Computed properties of Mn4Fe2Pb3Ge3 (Pmmm)

This crystal was modelled from Mn2FeSn3 (Cmmm) by replacing Sn by Ge, then making a 1 + 1 superlattice of Ge and Pb (100) planes ({11-20} on the underlying hexagonal axes).

How was it computed?
Structure relaxed by PBEsol in our DFT code. Also run on that structure: the hybrid HSE06 (our DFT code). Relaxed separately: the machine-learned potential PET-OMat-S.

Computing times, on virtual CPUs of a shared AMD EPYC server
Method | k-points | One run
PBEsol (our DFT code) | 8×6×4 | 1.7 min on 2 CPUs
r2SCAN (VASP) | 8×6×4 | not given
MGGAC (VASP) | 8×6×4 | not given
HSE06 (our DFT code) | 8×6×4 | 84 s on 16 CPUs
PET-OMat-S | n/a | under 1 s on 1 CPU
PBEsol+DMFT (w2dynamics) | 8×6×4 | not given
One run is the wall time to compute the 12-atom cell from scratch, at fixed geometry with those k-points, plus any analysis of its bands, orbitals and charges, which differs between methods. DMFT's k-points and times are for primitive cells, which can have fewer atoms, and one run covers its bands and all the iterations of its loop.

The formation energy's elemental references include antiferromagnetic fcc Mn. HSE06 tends to make a metal's bands too wide and its moments too large, so a GGA is often nearer to measurement. Bulk Mn4Fe2Pb3Ge3 (1 + 1 superlattice) was computed with parallel spins. At its relaxed geometry under PBEsol, the lower of two antiparallel starts ends about 25 meV per magnetic atom higher, and no other order was tried.

Where are the atoms?
data_Mn4Fe2Pb3Ge3
_symmetry_space_group_name_H-M 'Pmmm'
_symmetry_Int_Tables_number 47
_cell_length_a 4.275
_cell_length_b 5.293
_cell_length_c 8.845
_cell_angle_alpha 90
_cell_angle_beta 90
_cell_angle_gamma 90
loop_
_atom_site_label
_atom_site_fract_x
_atom_site_fract_y
_atom_site_fract_z
Mn1 0 0.2742 0.2451
Fe1 0 0 0
Fe2 0 0.5 0.5
Pb1 0 0 0.5
Ge1 0 0.5 0
Pb2 0.5 0 0.1762
Ge2 0.5 0.5 0.3408

What does the calculation predict?
Property | Method and value
Formation energy (eV/atom) | PBEsol gives 0.130, PET-OMat-S gives 0.142
Spin moment per atom (μB) | PBEsol gives 0.95, HSE06 gives 1.52
Volume per atom (Å³) | PBEsol gives 16.68, PET-OMat-S gives 17.39
Bulk modulus (GPa) | PET-OMat-S gives 83

It has no band gap in PBEsol, and the states at the Fermi level are mainly Mn d and Fe d. It has none in HSE06 either. Dynamical mean-field theory (PBEsol+DMFT in w2dynamics; U = 6.6 eV and J = 0.82 eV on Fe d; U = 6 eV and J = 0.76 eV on Mn d) describes the paramagnet at 600 K. Such results depend on U and J. The paramagnet is a bad metal, in which d electrons of Mn scatter too strongly to form quasiparticles, so it has no mass enhancement. It has unscreened d moments of up to 2.2 μB.

What is known of its stability?
At 0 K, PET-OMat-S finds no imaginary vibration in a supercell of 48 atoms. In PBEsol it is unstable against its elements.